Relaxed structures: CoPtNi2

In CoPtNi2, every Ni atom was replaced by Mn or Pd. Each began in the structure of CoPtNi2, and the atoms and the lattice relaxed within its symmetry.

CoPtNi2 (I-4m2), spin-polarized, relaxed in PBEsol:
{"group": "I-4m2", "cell": {"a": 3.596, "c": 7.225}, "sites": [["Co", "2a", 0, 0, 0], ["Ni", "2b", 0, 0, 0.5], ["Ni", "2d", 0, 0.5, 0.75], ["Pt", "2c", 0, 0.5, 0.25]]}

CoPtMn2 (I-4m2), spin-polarized, relaxed in PBEsol (doubtful):
{"group": "I-4m2", "cell": {"a": 3.661, "c": 7.272}, "sites": [["Co", "2a", 0, 0, 0], ["Mn", "2b", 0, 0, 0.5], ["Mn", "2d", 0, 0.5, 0.75], ["Pt", "2c", 0, 0.5, 0.25]]}

CoPtPd2 (I-4m2), held on the lattice of CoPtNi2, spin-polarized, relaxed in r2SCAN:
{"group": "I-4m2", "cell": {"a": 3.635, "c": 7.241}, "sites": [["Co", "2a", 0, 0, 0], ["Pd", "2b", 0, 0, 0.5], ["Pd", "2d", 0, 0.5, 0.75], ["Pt", "2c", 0, 0.5, 0.25]]}
